Relaxed structures: Fe4Pt3Ni

The amount of Cu in Fe4Pt3Ni was varied, by putting it in place of one Pt atom (site 2 of 2) in cells of 32 and 16 atoms. In each cell the atoms and the lattice relaxed.

Fe4Pt3Ni (P4/mmm), spin-polarized, relaxed in r2SCAN:
{"group": "P4/mmm", "cell": {"a": 2.703, "c": 14.557}, "sites": [["Fe", "2g", 0, 0, 0.1126], ["Fe", "2g", 0, 0, 0.3707], ["Ni", "1c", 0.5, 0.5, 0], ["Pt", "1d", 0.5, 0.5, 0.5], ["Pt", "2h", 0.5, 0.5, 0.2409]]}

Cu substituting for Pt (site 2 of 2) in Fe4Pt3Ni (P4/mmm), 8.33% Cu, spin-polarized, relaxed in r2SCAN:
{"group": "I4/mmm", "cell": {"a": 5.373, "c": 29.222}, "sites": [["Cu", "2b", 0, 0, 0.5], ["Fe", "16m", 0.2486, 0.2486, 0.4359], ["Fe", "16m", 0.2489, 0.2489, 0.3066], ["Ni", "4d", 0, 0.5, 0.25], ["Ni", "4e", 0, 0, 0.2497], ["Pt", "2a", 0, 0, 0], ["Pt", "4c", 0, 0.5, 0], ["Pt", "4e", 0, 0, 0.1293], ["Pt", "4e", 0, 0, 0.3716], ["Pt", "8g", 0, 0.5, 0.129]]}

Cu substituting for Pt (site 2 of 2) in Fe4Pt3Ni (P4/mmm), 8.33% Cu, spin-polarized, relaxed in PBEsol:
{"group": "I4/mmm", "cell": {"a": 5.282, "c": 29.143}, "sites": [["Cu", "2b", 0, 0, 0.5], ["Fe", "16m", 0.2483, 0.2483, 0.4361], ["Fe", "16m", 0.2499, 0.2499, 0.3065], ["Ni", "4d", 0, 0.5, 0.25], ["Ni", "4e", 0, 0, 0.25], ["Pt", "2a", 0, 0, 0], ["Pt", "4c", 0, 0.5, 0], ["Pt", "4e", 0, 0, 0.1286], ["Pt", "4e", 0, 0, 0.3714], ["Pt", "8g", 0, 0.5, 0.1288]]}

Cu substituting for Pt (site 2 of 2) in Fe4Pt3Ni (P4/mmm), 16.7% Cu, spin-polarized, relaxed in r2SCAN (doubtful: the k-mesh, or the interpolation on it, may be too coarse):
{"group": "I4/mmm", "cell": {"a": 3.765, "c": 29.446}, "sites": [["Cu", "2b", 0, 0, 0.5], ["Fe", "8g", 0, 0.5, 0.0636], ["Fe", "8g", 0, 0.5, 0.1933], ["Ni", "4e", 0, 0, 0.2498], ["Pt", "2a", 0, 0, 0], ["Pt", "4e", 0, 0, 0.1284], ["Pt", "4e", 0, 0, 0.3716]]}

Cu substituting for Pt (site 2 of 2) in Fe4Pt3Ni (P4/mmm), 16.7% Cu, spin-polarized, relaxed in PBEsol:
{"group": "I4/mmm", "cell": {"a": 3.706, "c": 29.262}, "sites": [["Cu", "2b", 0, 0, 0.5], ["Fe", "8g", 0, 0.5, 0.0633], ["Fe", "8g", 0, 0.5, 0.1932], ["Ni", "4e", 0, 0, 0.2501], ["Pt", "2a", 0, 0, 0], ["Pt", "4e", 0, 0, 0.1281], ["Pt", "4e", 0, 0, 0.3719]]}
